Crystal record: V2WIn (P4/mmm)

This crystal was built from Ti2WIn (P4/mmm) by replacing Ti by V.

How was it computed?
Structure relaxed by PBEsol in our DFT code. Relaxed separately: the hybrid HSE06 (our DFT code), the machine-learned potential PET-OMat-S and r2SCAN (VASP).

Computing times, on virtual CPUs of a shared AMD EPYC server
Method | k-points | One run
PBEsol (our DFT code) | 11×11×6 | 18 s on 1 CPU
r2SCAN (VASP) | 11×11×6 | not given
HSE06 (our DFT code) | 9×9×5 | 59 s on 2 CPUs
HISS (our DFT code) | 9×9×5 | 45 s on 2 CPUs
RPA@r2SCAN (VASP) | n/a | not given
PET-OMat-S | n/a | under 1 s on 1 CPU
PBEsol+DMFT (w2dynamics) | 16×16×8 | not given
One run is the wall time to compute the 4-atom cell from scratch, at fixed geometry with those k-points, plus any analysis of its bands, orbitals and charges, which differs between methods. The RPA's time for a cell covers about twenty starts of its program, on the primitive cell and several k-meshes, which count as one run. DMFT's k-points and times are for primitive cells, which can have fewer atoms, and one run covers its bands and all the iterations of its loop.

The Fermi velocity is from interpolated bands, which at times puts it 10 to 20% too low. HSE06 tends to make a metal's bands too wide and its moments too large, so a GGA is often nearer to measurement. The density of states is a broadened average over interpolated bands, and can be 20% or more from the value at the Fermi level itself. A review of the runs doubts the formation energy, highest phonon at Γ, density of states and mean Fermi velocity from HSE06 (our DFT code) and HISS (our DFT code), as a missing or small moment may come from starting with too little spin, or none.

Where are the atoms?
{"space_group": "P4/mmm (No. 123)", "abc_angstrom": [3.179, 3.179, 6.127], "angles": [90, 90, 90], "sites": [["V", "2g", 0, 0, 0.2176], ["In", "1d", 0.5, 0.5, 0.5], ["W", "1c", 0.5, 0.5, 0]]}

What does the calculation predict?
Property | PBEsol | HSE06 | PET-OMat-S | r2SCAN
Formation energy (eV/atom) | 0.038 | 0.034 | 0.066 | 0.025
Volume per atom (Å³) | 15.48 | 15.76 | 16.10 | 15.84
Bulk modulus (GPa) | 173 | 159 | 155 | 167
Density of states at E_F (states/eV per atom) | 0.99 | 0.65 | n/a | 0.94
Shear modulus (GPa) | 83 | 84 | 73 | 83
Debye temperature from elasticity (K) | 370 | 373 | 351 | 371
Highest phonon at Γ (cm⁻¹) | 279 | 284 | 267 | 278
Mean Fermi velocity (10⁵ m/s) | 2.3 | 2.7 | n/a | 2.3

It has no band gap in PBEsol, and the states at the Fermi level are mainly V d. It has none in HSE06 or HISS either. Dynamical mean-field theory (PBEsol+DMFT in w2dynamics; U = 4.9 eV and J = 0.64 eV on V d) describes the paramagnet at 600 K. Such results depend on U and J. The paramagnet is a Fermi liquid. It has a mass enhancement of 1.4 and no large unscreened d moment.

What is known of its stability?
At 0 K, PBEsol finds no imaginary vibration at the zone centre. In PBEsol it is unstable against its elements. The RPA's numerical error is about 5 meV per atom in a crystal with a clear gap and 15 in one without, or at times three times that, so it doesn't resolve smaller differences. In RPA@r2SCAN (VASP), at the PBEsol geometry and so with some strain energy, this crystal's formation energy from the elements is 0.035 eV/atom.